Relaxed structures: In6AsSb5

Films of In6AsSb5 were cut with (010) or (110) faces. Each has the bulk's composition, and bare surfaces. Indices refer to the conventional cell of the ordered crystal (Amm2). The in-plane lattice was held at the bulk's, and all atoms relaxed.

The (010) surface of In6AsSb5 (Amm2), 8.9 Å film, relaxed in PBEsol:
36
Lattice="6.185 0 0 0 17.1695 0 0 0 18.9572" pbc="T T F"
Sb 2.797 2.828 6.406
Sb 3.43 5.596 6.448
Sb 5.756 8.585 6.371
Sb 3.43 11.574 6.448
Sb 2.797 14.342 6.406
In 5.965 2.722 6.507
In 0.304 5.746 6.492
In 2.662 8.585 6.539
In 0.304 11.424 6.492
In 5.965 14.447 6.507
As 0.288 0 6.76
In 3.714 0 6.855
In 0.39 0 9.479
As 3.138 0 9.479
In 2.6 2.739 9.479
Sb 5.68 2.979 9.479
Sb 0.507 5.667 9.479
In 3.594 5.748 9.479
Sb 2.59 8.585 9.479
In 5.63 8.585 9.479
In 3.594 11.422 9.479
Sb 0.507 11.503 9.479
Sb 5.68 14.191 9.479
In 2.6 14.431 9.479
In 3.714 0 12.102
As 0.288 0 12.197
In 5.965 2.722 12.45
In 2.662 8.585 12.418
In 5.965 14.447 12.45
Sb 3.43 5.596 12.509
In 0.304 5.746 12.466
In 0.304 11.424 12.466
Sb 3.43 11.574 12.509
Sb 2.797 2.828 12.552
Sb 5.756 8.585 12.586
Sb 2.797 14.342 12.552

The (110) surface of In6AsSb5 (Amm2), 8.4 Å film, relaxed in PBEsol:
36
Lattice="18.1736 0 0 0 6.185 0 0 0 20.6075" pbc="T T F"
Sb 13.862 3.174 6.752
Sb 4.516 6.128 6.755
In 4.824 3.025 7.018
In 14.089 0.136 7.182
Sb 1.545 3.042 7.222
In 7.414 0.016 7.426
Sb 7.886 3.114 7.506
In 1.514 6.151 7.512
In 16.772 3.372 7.681
As 16.854 6.114 7.713
In 10.954 3.041 7.812
Sb 10.959 6.15 8.205
Sb 3.167 2.778 9.604
In 13.678 3.554 9.622
In 4.348 5.593 9.644
Sb 13.148 0.204 10.127
Sb 7.134 0.021 10.304
In 16.221 0.247 10.304
As 16.221 2.927 10.304
In 7.134 3.132 10.304
Sb 1.12 0.204 10.481
Sb 11.101 2.778 11.003
In 0.59 3.554 10.986
In 9.92 5.593 10.964
Sb 3.309 6.15 12.402
In 3.315 3.041 12.795
In 15.67 3.372 12.927
As 15.588 6.114 12.894
Sb 6.383 3.114 13.102
In 12.754 6.151 13.095
In 6.854 0.016 13.182
In 0.179 0.136 13.426
Sb 12.723 3.042 13.385
In 9.444 3.025 13.589
Sb 0.406 3.174 13.855
Sb 9.753 6.128 13.852
